Crystal record: Li2PbSSe2 (Cmc21)

Li2PbSSe2 was modelled from Cu2GeSSe2 (Cmc21) by replacing Cu by Li, then replacing Ge by Pb.

We optimised the atoms and lattice with plane-wave HSE06 in our DFT code, keeping the symmetry. For comparison we relaxed it with r2SCAN (our DFT code) and the machine-learned potential PET-OMAD-S.

Computing times, on virtual CPUs of a shared AMD EPYC server
Method | k-points | One run
HSE06 (our DFT code) | 3×3×3 | 72 s on 2 CPUs
r2SCAN (our DFT code) | 5×5×5 | 1.8 min on 1 CPU
rSCAN (VASP) | 5×5×5 | not given
PBE0-1/3 (our DFT code) | 3×3×3 | 1.7 min on 2 CPUs
PET-OMAD-S | n/a | under 1 s on 1 CPU
One run is the wall time to compute the 12-atom cell from scratch, at fixed geometry with those k-points, plus any analysis of its bands, orbitals and charges, which differs between methods. Semilocal runs correct the energies, forces and stresses of HSE06 (our DFT code) and PBE0-1/3 (our DFT code) for a coarse k-mesh, and a single run's time leaves them out.

Spin-orbit coupling is left out of the properties listed below, though the crystal holds Pb. The formation energy's elemental references include the S8 molecule. The HSE06 k-mesh is coarse, which can put its gap about 0.05 eV off.

The crystal is orthorhombic (Cmc21). Its primitive cell in POSCAR format:
Li2PbSSe2
1.0
0 6.3204 -3.6004
0 6.3204 3.6004
6.7244 0 0
S Li Pb Se
2 4 2 4
Direct
0.3365 0.6635 0.1225
0.6635 0.3365 0.6225
0.3292 0.9921 0.0025
0.6708 0.0079 0.5025
0.0079 0.6708 0.0025
0.9921 0.3292 0.5025
0.3214 0.6786 0.5094
0.6786 0.3214 0.0094
0.3384 0.0044 0.6245
0.6616 0.9956 0.1245
0.9956 0.6616 0.6245
0.0044 0.3384 0.1245

At 0 K, HSE06 finds no imaginary vibration at the zone centre.

Band gap (eV): HSE06 gives 1.77, r2SCAN gives 1.11
Formation energy (eV/atom): HSE06 gives −0.773, r2SCAN gives −0.828, PET-OMAD-S gives −0.659
Volume per atom (Å³): HSE06 gives 25.50, r2SCAN gives 25.56, PET-OMAD-S gives 24.86
Bulk modulus (GPa): PET-OMAD-S gives 27

In HSE06 the gap is indirect. PBE0-1/3 typically makes a semiconductor's gap 1.1 eV too wide. The hybrid PBE0-1/3 in our DFT code disagrees on the band gap, giving 3.05 eV.